Relaxed structures: CdHgZnTe3

A uniaxial stress strained CdHgZnTe3 along [11-20]. Positive strain is tensile. Indices refer to the conventional cell of the ordered crystal (P3m1). The atoms and the rest of the lattice relaxed, so that the only stress is the imposed one.

CdHgZnTe3 (P3m1), relaxed in PBE (VASP):
{"group": "P3m1", "cell": {"a": 4.587, "c": 11.257}, "sites": [["Cd", "1c", "2/3", "1/3", 0.3411], ["Hg", "1a", 0, 0, 0.9955], ["Te", "1a", 0, 0, 0.2495], ["Te", "1b", "1/3", "2/3", 0.903], ["Te", "1c", "2/3", "1/3", 0.5956], ["Zn", "1b", "1/3", "2/3", 0.6653]]}

CdHgZnTe3 (P3m1), -0.8% uniaxial strain along [11-20], relaxed in PBE (VASP):
{"group": "Cm", "cell": {"a": 7.974, "b": 4.55, "c": 11.275, "beta": 90.25}, "sites": [["Cd", "2a", 0.3326, 0, 0.3413], ["Hg", "2a", 0.4991, 0.5, 0.9958], ["Te", "2a", 0.0005, 0, 0.2493], ["Te", "2a", 0.1671, 0.5, 0.9027], ["Te", "2a", 0.3339, 0, 0.5955], ["Zn", "2a", 0.1668, 0.5, 0.6654]]}

CdHgZnTe3 (P3m1), +0.8% uniaxial strain along [11-20], relaxed in PBE (VASP):
{"group": "Cm", "cell": {"a": 7.914, "b": 4.623, "c": 11.241, "beta": 90.24}, "sites": [["Cd", "2a", 0.1659, 0.5, 0.3408], ["Hg", "2a", 0.4994, 0.5, 0.9952], ["Te", "2a", 0.0005, 0, 0.2498], ["Te", "2a", 0.167, 0.5, 0.5958], ["Te", "2a", 0.334, 0, 0.9032], ["Zn", "2a", 0.3332, 0, 0.6652]]}

CdHgZnTe3 (P3m1), +1.6% uniaxial strain along [11-20], relaxed in PBE (VASP):
{"group": "Cm", "cell": {"a": 7.888, "b": 4.66, "c": 11.222, "beta": 90.51}, "sites": [["Cd", "2a", 0.1652, 0.5, 0.3405], ["Hg", "2a", 0.4987, 0.5, 0.995], ["Te", "2a", 0.0008, 0, 0.25], ["Te", "2a", 0.1675, 0.5, 0.596], ["Te", "2a", 0.3344, 0, 0.9035], ["Zn", "2a", 0.3333, 0, 0.6651]]}

CdHgZnTe3 (P3m1), +1.6% uniaxial strain along [11-20], other dimensions held, relaxed in PBE (VASP):
{"group": "Cm", "cell": {"a": 7.944, "b": 4.66, "c": 11.257, "beta": 90.0}, "sites": [["Cd", "2a", 0.1652, 0.5, 0.3403], ["Hg", "2a", 0.4987, 0.5, 0.9949], ["Te", "2a", 0.0007, 0, 0.25], ["Te", "2a", 0.1676, 0.5, 0.5958], ["Te", "2a", 0.3342, 0, 0.9036], ["Zn", "2a", 0.3335, 0, 0.6653]]}
